InAg3Ga4S8 (P4/m)

InAg3Ga4S8 was built from InGaS2 (I4/mcm) by replacing 75% of the In by Ag in an ordered pattern.

Method
The geometry is from r2SCAN (VASP, 450 eV cutoff) under symmetry constraints. Single-point runs followed with the hybrid HSE06 (VASP). Values from PBEsol (VASP) follow a separate relaxation.

Computing times, on virtual CPUs of a shared Intel Xeon server
Method | k-points | One run
r2SCAN (VASP) | 5×4×4 | 3.5 min on 4 CPUs
PBEsol (VASP) | 5×4×4 | 3.7 min on 2 CPUs
HSE06 (VASP) | 6×4×4 | 25 min on 16 CPUs
One run is the wall time to compute the 16-atom cell from scratch, at fixed geometry with those k-points, plus any analysis of its bands, orbitals and charges, which differs between methods. HSE06 (VASP) takes its exact exchange from every second k-point along each axis.

A machine-learned potential finds that this structure, once disturbed, distorts and gains at least 27 meV per atom. The formation energy's elemental references include the S8 molecule. Optical values are for the mean permittivity over polarisations, from direct transitions, broadened by 0.1 eV or more, and lack excitons, local fields and phonons. They have a k-mesh of their own, which can leave them a few per cent off. For HSE06 they come from the transitions of r2SCAN, all moved by the difference between the direct gaps, which can jump by a few tenths of an eV where that gap changes its k-point or its bands. The onset of absorption is not the band gap. In tests on known crystals, it was typically 23% too low in PBEsol and 8% too low in r2SCAN, but 9% too high with the hybrid HSE06. They have a k-mesh of their own (8×6×6), which can leave them a few per cent off. In tests on transparent crystals, the index at 589 nm was typically 11% too high in PBEsol and 6% too high in r2SCAN, and 3 or 4% off with the hybrid HSE06.

Structure
data_InAg3Ga4S8
_symmetry_space_group_name_H-M 'P4/m'
_symmetry_Int_Tables_number 83
_cell_length_a 7.468
_cell_length_b 7.468
_cell_length_c 6.049
_cell_angle_alpha 90
_cell_angle_beta 90
_cell_angle_gamma 90
loop_
_atom_site_label
_atom_site_fract_x
_atom_site_fract_y
_atom_site_fract_z
S1 0.3322 0.1615 0
S2 0.1779 0.3555 0.5
Ga1 0 0.5 0.2496
In1 0 0 0.5
Ag1 0.5 0.5 0
Ag2 0 0 0
Ag3 0.5 0.5 0.5

Properties
Band gap (eV): r2SCAN gives 0.51, HSE06 gives 0.98, PBEsol gives 0.05
Formation energy (eV/atom): r2SCAN gives −0.576, PBEsol gives −0.457
Volume per atom (Å³): r2SCAN gives 21.09, PBEsol gives 20.18
Onset of strong absorption (10 per μm), in eV: HSE06 gives 1.88
Reflectance at 589 nm (%): r2SCAN gives 25.5, HSE06 gives 21.1, PBEsol gives 31.5

In r2SCAN the gap is indirect; the valence edge is mainly S p, Ag d and In s; the conduction edge is mainly In p, Ga s and Ag p.